SrPt3P (P4mm)

The starting structure is a guess, made by putting other elements into another crystal's structure, and relaxing or resizing it with learned potentials.

How was it computed?
We optimised the atoms and lattice with plane-wave PBEsol in our DFT code, keeping the symmetry. For comparison we relaxed it with the hybrid HSE06 (our DFT code).

Computing times, on virtual CPUs of a shared AMD EPYC server
Method | k-points | One run
PBEsol (our DFT code) | 10×10×7 | 39 s on 1 CPU
r2SCAN (our DFT code) | 10×10×7 | 47 s on 1 CPU
OFR2 (VASP) | 10×10×7 | not given
HSE06 (our DFT code) | 8×8×6 | 49 s on 4 CPUs
One run is the wall time to compute the 5-atom cell from scratch, at fixed geometry with those k-points, plus any analysis of its bands, orbitals and charges, which differs between methods.

The formation energy's elemental references include orthorhombic P. The plasma energy is the unscreened one, from the bands' slopes on the Fermi surface, which was sampled on a fine grid of its own, and not on the k-mesh. It is not the plasmon's energy, which is shifted by transitions between bands. Among metals that have been measured, Drude fits to optical data mostly come within 10% of such values for simple and noble metals. They are up to about 40% lower for transition metals and their compounds, and lower still for strongly correlated ones. The mean over directions is a root mean square. Spin-orbit coupling can matter with Pt: in tests on metals with 5d elements, it lowered the plasma energy by 5% typically and 17% at most. The resistivity is only the part that phonons cause in a perfect, ordered crystal, by the Boltzmann equation with harmonic phonons and no thermal expansion. In tests, half of 74 compounds measured 1.1 to 2 times r2SCAN's value, or 1.2 to 2.1 times PBEsol's, in part from their defects. A quarter measured more, carbides often several times as much, and a few about a third less than was computed. Spin-orbit coupling is left out, and can matter with Pt: in tests with Ta, W, Re, Ir and Pt, leaving it out put the resistivity 4 to 36% low. The mean over directions is the inverse of the mean conductivity, and is near a polycrystal's value. HSE06 tends to make a metal's bands too wide and its moments too large, so a GGA is often nearer to measurement.

Where are the atoms?
The crystal is tetragonal, P4mm (No. 99), with a = 4.079 Å, c = 5.386 Å. Its sites are P 1b (1/2, 1/2, 0.729); Sr 1a (0, 0, 0.000); Pt 1b (1/2, 1/2, 0.146), 2c (0, 1/2, 0.505).

What does the calculation predict?
Property | PBEsol | HSE06
Formation energy (eV/atom) | −0.847 | −0.957
Volume per atom (Å³) | 17.92 | 18.30
Resistivity from phonons at 300 K (mean over directions), in μΩ cm | 33.7 | n/a
Drude plasma energy (mean over directions), in eV | 4.67 | n/a

It has no band gap in PBEsol. It has none in HSE06 either. Local-orbital vdW-DF2 in the program SIESTA disagrees on the volume per atom, giving 20.79 Å³.

What has been measured?
A sample of this composition has been made, with a cell that fits P4/nmm (quoted by Hu et al., 2016).

What is known of its stability?
At 0 K, PBEsol finds no imaginary vibration in a supercell of 90 atoms.